Relaxed structures: Co

In pure Co, one Co atom in 36 was replaced by Be, Zr or Hf. All runs used one cell of 36 atoms, in which the atoms and the lattice relaxed.

Be substituting for Co in Co (P63/mmc), 1 in 36, spin-polarized, relaxed in r2SCAN:
{"group": "P-6m2", "cell": {"a": 7.403, "c": 8.007}, "sites": [["Be", "1a", 0, 0, 0], ["Co", "1b", 0, 0, 0.5], ["Co", "1c", "1/3", "2/3", 0], ["Co", "1d", "1/3", "2/3", 0.5], ["Co", "1e", "2/3", "1/3", 0], ["Co", "1f", "2/3", "1/3", 0.5], ["Co", "6l", 0.0001, 0.3311, 0], ["Co", "6m", 0.0011, 0.3328, 0.5], ["Co", "6n", 0.1099, 0.2199, 0.2472], ["Co", "6n", 0.1109, 0.5554, 0.2499], ["Co", "6n", 0.4452, 0.2226, 0.251]]}

Be substituting for Co in Co (P63/mmc), 1 in 36, spin-polarized, relaxed in PBEsol:
{"group": "P-6m2", "cell": {"a": 7.355, "c": 7.922}, "sites": [["Be", "1a", 0, 0, 0], ["Co", "1b", 0, 0, 0.5], ["Co", "1c", "1/3", "2/3", 0], ["Co", "1d", "1/3", "2/3", 0.5], ["Co", "1e", "2/3", "1/3", 0], ["Co", "1f", "2/3", "1/3", 0.5], ["Co", "6l", 0, 0.3323, 0], ["Co", "6m", 0.0011, 0.3331, 0.5], ["Co", "6n", 0.1101, 0.2201, 0.2486], ["Co", "6n", 0.1112, 0.5556, 0.2499], ["Co", "6n", 0.4446, 0.2223, 0.25]]}

Zr substituting for Co in Co (P63/mmc), 1 in 36, spin-polarized, relaxed in r2SCAN:
{"group": "P-6m2", "cell": {"a": 7.477, "c": 8.129}, "sites": [["Co", "1b", 0, 0, 0.5], ["Co", "1c", "1/3", "2/3", 0], ["Co", "1d", "1/3", "2/3", 0.5], ["Co", "1e", "2/3", "1/3", 0], ["Co", "1f", "2/3", "1/3", 0.5], ["Co", "6l", 0.0025, 0.3457, 0], ["Co", "6m", 0.3385, 0.0038, 0.5], ["Co", "6n", 0.1129, 0.5565, 0.2504], ["Co", "6n", 0.1161, 0.2322, 0.2658], ["Co", "6n", 0.4408, 0.2204, 0.2451], ["Zr", "1a", 0, 0, 0]]}

Zr substituting for Co in Co (P63/mmc), 1 in 36, spin-polarized, relaxed in PBEsol:
{"group": "P-6m2", "cell": {"a": 7.429, "c": 8.007}, "sites": [["Co", "1b", 0, 0, 0.5], ["Co", "1c", "1/3", "2/3", 0], ["Co", "1d", "1/3", "2/3", 0.5], ["Co", "1e", "2/3", "1/3", 0], ["Co", "1f", "2/3", "1/3", 0.5], ["Co", "6l", 0.0016, 0.3437, 0], ["Co", "6m", 0.3374, 0.0025, 0.5], ["Co", "6n", 0.1117, 0.5559, 0.2511], ["Co", "6n", 0.1154, 0.2309, 0.2616], ["Co", "6n", 0.4419, 0.221, 0.2478], ["Zr", "1a", 0, 0, 0]]}

Hf substituting for Co in Co (P63/mmc), 1 in 36, spin-polarized, relaxed in r2SCAN:
{"group": "P-6m2", "cell": {"a": 7.473, "c": 8.12}, "sites": [["Co", "1b", 0, 0, 0.5], ["Co", "1c", "1/3", "2/3", 0], ["Co", "1d", "1/3", "2/3", 0.5], ["Co", "1e", "2/3", "1/3", 0], ["Co", "1f", "2/3", "1/3", 0.5], ["Co", "6l", 0.0023, 0.345, 0], ["Co", "6m", 0.338, 0.0034, 0.5], ["Co", "6n", 0.1129, 0.5564, 0.2505], ["Co", "6n", 0.1158, 0.2315, 0.2648], ["Co", "6n", 0.4411, 0.2205, 0.2454], ["Hf", "1a", 0, 0, 0]]}

Hf substituting for Co in Co (P63/mmc), 1 in 36, spin-polarized, relaxed in PBEsol:
{"group": "P-6m2", "cell": {"a": 7.425, "c": 8.004}, "sites": [["Co", "1b", 0, 0, 0.5], ["Co", "1c", "1/3", "2/3", 0], ["Co", "1d", "1/3", "2/3", 0.5], ["Co", "1e", "2/3", "1/3", 0], ["Co", "1f", "2/3", "1/3", 0.5], ["Co", "6l", 0.0014, 0.3432, 0], ["Co", "6m", 0.3371, 0.0022, 0.5], ["Co", "6n", 0.1117, 0.5559, 0.251], ["Co", "6n", 0.1152, 0.2304, 0.2611], ["Co", "6n", 0.4421, 0.2211, 0.248], ["Hf", "1a", 0, 0, 0]]}
